Computed properties of NbVO5 (Ama2)

NbVO5 was derived from V2O5 (Cc) by replacing 50% of the V by Nb in an ordered pattern.

Method
Structure relaxed by PBEsol in a DFT program. Relaxed separately: the hybrid HSE06, the machine-learned potential SevenNet-0 and r2SCAN.

Computing times, on virtual CPUs of a shared Intel Xeon server
Method | k-points | One run
PBEsol | 5×5×3 | 81 s on 1 CPU
r2SCAN | 5×5×3 | 67 s on 1 CPU
HSE06 | 3×3×2 | 3.7 min on 1 CPU
HSE03 | 3×3×2 | 3.3 min on 1 CPU
SevenNet-0 | n/a | under 1 s on 1 CPU
One run is the wall time to compute the 14-atom cell from scratch, at fixed geometry with those k-points, plus any analysis of its bands, orbitals and charges, which differs between methods. Semilocal runs correct the energies, forces and stresses of HSE06 and HSE03 for a coarse k-mesh, and a single run's time leaves them out.

The HSE06 k-mesh is coarse, which can put its gap about 0.05 eV off.

Structure
data_NbVO5
_symmetry_space_group_name_H-M 'Ama2'
_symmetry_Int_Tables_number 40
_cell_length_a 9.461
_cell_length_b 7.729
_cell_length_c 7.757
_cell_angle_alpha 90
_cell_angle_beta 90
_cell_angle_gamma 90
loop_
_atom_site_label
_atom_site_fract_x
_atom_site_fract_y
_atom_site_fract_z
O1 0.1039 0.3708 0.3815
O2 0.1054 0.124 0.1338
O3 0.25 0.0472 0.4579
V1 0 0 0.0067
Nb1 0.25 0.2039 0.3032

Nb has 5 O at 1.71 to 1.99 Å; V has 4 O at 1.70 Å.

Properties
Band gap (eV): PBEsol gives 2.08, HSE06 gives 3.56, r2SCAN gives 2.49
Formation energy (eV/atom): PBEsol gives −2.480, HSE06 gives −2.547, r2SCAN gives −2.627
Volume per atom (Å³): PBEsol gives 20.26, HSE06 gives 20.08, SevenNet-0 gives 21.27, r2SCAN gives 20.28
Bulk modulus (GPa): HSE06 gives 62
Harmonic-mean electron mass (m_e): PBEsol gives 0.769, HSE06 gives 0.778, r2SCAN gives 0.820
Mean electronic permittivity: PBEsol gives 3.66, r2SCAN gives 3.39
Shear modulus (GPa): HSE06 gives 10

In PBEsol the gap is direct; the valence edge is mainly O p; the conduction edge is mainly V d and Nb d.

Stability
At 0 K, PBEsol finds a vibration that is very soft or unstable, though HSE06 finds no imaginary vibration at the zone centre. Its PBEsol energy of mixing from V2O5 and Nb2O5 in the Cc structure is −30 meV/atom.